Computed properties of K2BaSrI6 (R3)

The starting structure is a calculated one from the Alexandria database (agm004963532).

How was it computed?
r2SCAN: meta-GGA DFT (our DFT code), gave the structure
PBEsol: plane-wave DFT (our DFT code), relaxed for itself
PET-MAD-S 1.6: machine-learned potential, relaxed for itself

Computing times, on virtual CPUs of a shared AMD EPYC server
Method | k-points | One run
r2SCAN (our DFT code) | 4×4×4 | 1.7 min on 1 CPU
PBEsol (our DFT code) | 4×4×4 | 66 s on 1 CPU
LAK (VASP) | 4×4×4 | not given
TASK (GPAW) | 4×4×4 | not given
r2SCAN0 (VASP) | 2×2×2 | not given
HSE06 (VASP) | 2×2×2 | not given
HSE06+BSE (VASP) | 3×3×3 | not given
PET-MAD-S 1.6 | n/a | under 1 s on 1 CPU
One run is the wall time to compute the 10-atom cell from scratch, at fixed geometry with those k-points, plus any analysis of its bands, orbitals and charges, which differs between methods. The time of a method with +BSE in its name includes its semilocal bands and screening, but not the run whose gap it borrows.

Spin-orbit coupling is left out of the properties listed below, though the crystal holds I. The formation energy's elemental references include the I2 molecule.

What does the calculation predict?
Property | Method and value
Band gap (eV) | r2SCAN gives 4.75, PBEsol gives 4.06
Formation energy (eV/atom) | r2SCAN gives −2.015, PBEsol gives −1.803, PET-MAD-S 1.6 gives −2.025
Volume per atom (Å³) | r2SCAN gives 50.62, PBEsol gives 48.47, PET-MAD-S 1.6 gives 50.24
Mean static permittivity | r2SCAN gives 5.7, PBEsol gives 6.2

In r2SCAN the gap is direct; the valence edge is mainly I p. TASK in the program GPAW disagrees on the band gap, giving 6.45 eV. r2SCAN0 typically makes a semiconductor's gap 0.7 eV too wide. The hybrid r2SCAN0 in the program VASP disagrees on the band gap, giving 6.09 eV. Excitons were added by the Bethe-Salpeter equation (HSE06+BSE, in VASP), on PBEsol bands moved rigidly to the gap of HSE06. The equation's k-mesh and limited bands can put its refractive index 5% off, or 10% near the absorption edge. HSE06's gap is often 1 to 3 eV too narrow in a wide-gap crystal, and about 1 eV in a thin film, which puts the excitons too low by as much, and an index up to 15% too high. In HSE06+BSE, the mean refractive index at 589 nm is 2.00.

What is known of its stability?
At 0 K, r2SCAN finds no imaginary vibration at the zone centre.

Where are the atoms?
The crystal is trigonal (R3). Its primitive cell in POSCAR format:
K2BaSrI6
1.0
4.3755 -2.5262 -7.6327
-4.3755 -2.5262 -7.6327
0 5.0524 -7.6327
K Sr I Ba
2 1 6 1
Direct
0.9996 0.9996 0.9996
0.5026 0.5026 0.5026
0.2997 0.2997 0.2997
0.572 0.9277 0.1825
0.9277 0.1825 0.572
0.1825 0.572 0.9277
0.4099 0.0899 0.6749
0.0899 0.6749 0.4099
0.6749 0.4099 0.0899
0.7971 0.7971 0.7971